Relaxed structures: Rh2GeSb

In Rh2GeSb, every Rh atom was replaced by Ru, Pd or Ir. Each began in the structure of Rh2GeSb, and the atoms and the lattice relaxed within its symmetry.

Rh2GeSb (Pmc21), relaxed in PBEsol (our DFT code):
{"group": "Pmc2_1", "cell": {"a": 3.696, "b": 6.382, "c": 5.667}, "sites": [["Ge", "2a", 0, 0.3485, 0.2879], ["Rh", "2a", 0, 0.0705, 0.9991], ["Rh", "2b", 0.5, 0.459, 0.9951], ["Sb", "2b", 0.5, 0.1646, 0.6786]]}

Rh2GeSb (Pmc21), relaxed in optB86b-vdW (VASP):
{"group": "Pmc2_1", "cell": {"a": 3.722, "b": 6.435, "c": 5.707}, "sites": [["Ge", "2a", 0, 0.3494, 0.2864], ["Rh", "2a", 0, 0.0711, 0.0007], ["Rh", "2b", 0.5, 0.4603, 0.9942], ["Sb", "2b", 0.5, 0.1641, 0.6795]]}

Rh2GeSb (Pmc21), relaxed in SOGGA11 (VASP):
{"group": "Pmc2_1", "cell": {"a": 3.74, "b": 6.463, "c": 5.732}, "sites": [["Ge", "2a", 0, 0.3493, 0.2866], ["Rh", "2a", 0, 0.0703, 0.0025], ["Rh", "2b", 0.5, 0.4641, 0.991], ["Sb", "2b", 0.5, 0.1635, 0.6807]]}

Ru2GeSb (Pmc21), relaxed in PBEsol (our DFT code):
{"group": "Pmc2_1", "cell": {"a": 3.177, "b": 6.746, "c": 6.081}, "sites": [["Ge", "2a", 0, 0.3214, 0.2825], ["Ru", "2a", 0, 0.0672, 0.0022], ["Ru", "2b", 0.5, 0.4631, 0.9928], ["Sb", "2b", 0.5, 0.1906, 0.6833]]}

Ru2GeSb (Pmc21), relaxed in SOGGA11 (VASP):
{"group": "Pmc2_1", "cell": {"a": 3.243, "b": 6.822, "c": 6.136}, "sites": [["Ge", "2a", 0, 0.3243, 0.2792], ["Ru", "2a", 0, 0.0682, 0.0056], ["Ru", "2b", 0.5, 0.4688, 0.9903], ["Sb", "2b", 0.5, 0.1878, 0.6858]]}

Pd2GeSb (Pmc21), relaxed in PBEsol (our DFT code):
{"group": "Pmc2_1", "cell": {"a": 3.888, "b": 6.456, "c": 5.732}, "sites": [["Ge", "2a", 0, 0.3515, 0.2922], ["Pd", "2a", 0, 0.0718, 0.9935], ["Pd", "2b", 0.5, 0.4496, 0.0008], ["Sb", "2b", 0.5, 0.1627, 0.6742]]}

Pd2GeSb (Pmc21), relaxed in SOGGA11 (VASP):
{"group": "Pmc2_1", "cell": {"a": 3.938, "b": 6.591, "c": 5.79}, "sites": [["Ge", "2a", 0, 0.3496, 0.2884], ["Pd", "2a", 0, 0.0663, 0.9954], ["Pd", "2b", 0.5, 0.4572, 0.998], ["Sb", "2b", 0.5, 0.1634, 0.679]]}

Ir2GeSb (Pmc21), relaxed in PBEsol (our DFT code):
{"group": "Pmc2_1", "cell": {"a": 3.791, "b": 6.412, "c": 5.649}, "sites": [["Ge", "2a", 0, 0.355, 0.2876], ["Ir", "2a", 0, 0.0727, 0.0058], ["Ir", "2b", 0.5, 0.4649, 0.9895], ["Sb", "2b", 0.5, 0.1601, 0.6778]]}

Ir2GeSb (Pmc21), relaxed in optB86b-vdW (VASP):
{"group": "Pmc2_1", "cell": {"a": 3.815, "b": 6.476, "c": 5.698}, "sites": [["Ge", "2a", 0, 0.3558, 0.2858], ["Ir", "2a", 0, 0.0734, 0.0078], ["Ir", "2b", 0.5, 0.4667, 0.9883], ["Sb", "2b", 0.5, 0.1599, 0.6788]]}

Ir2GeSb (Pmc21), relaxed in SOGGA11 (VASP):
{"group": "Pmc2_1", "cell": {"a": 3.823, "b": 6.474, "c": 5.695}, "sites": [["Ge", "2a", 0, 0.3536, 0.2862], ["Ir", "2a", 0, 0.07, 0.0046], ["Ir", "2b", 0.5, 0.4671, 0.9893], ["Sb", "2b", 0.5, 0.1602, 0.6807]]}

Pd2GeSb (Pmc21), held on the lattice of Rh2GeSb, relaxed in r2SCAN (our DFT code):
{"group": "Pmc2_1", "cell": {"a": 3.706, "b": 6.447, "c": 5.7}, "sites": [["Ge", "2a", 0, 0.3422, 0.3003], ["Pd", "2a", 0, 0.0743, 0.9913], ["Pd", "2b", 0.5, 0.4435, 0.0028], ["Sb", "2b", 0.5, 0.1707, 0.6663]]}

Pd2GeSb (Pmc21), held on the lattice of Rh2GeSb, relaxed in PBEsol (our DFT code):
{"group": "Pmc2_1", "cell": {"a": 3.696, "b": 6.381, "c": 5.667}, "sites": [["Ge", "2a", 0, 0.346, 0.3022], ["Pd", "2a", 0, 0.0777, 0.9906], ["Pd", "2b", 0.5, 0.4404, 0.0042], ["Sb", "2b", 0.5, 0.1684, 0.6638]]}

Pd2GeSb (Pmc21), held on the lattice of Rh2GeSb, relaxed in SOGGA11 (VASP):
{"group": "Pmc2_1", "cell": {"a": 3.74, "b": 6.463, "c": 5.733}, "sites": [["Ge", "2a", 0, 0.3441, 0.3009], ["Pd", "2a", 0, 0.0748, 0.9912], ["Pd", "2b", 0.5, 0.4446, 0.0021], ["Sb", "2b", 0.5, 0.1684, 0.6666]]}
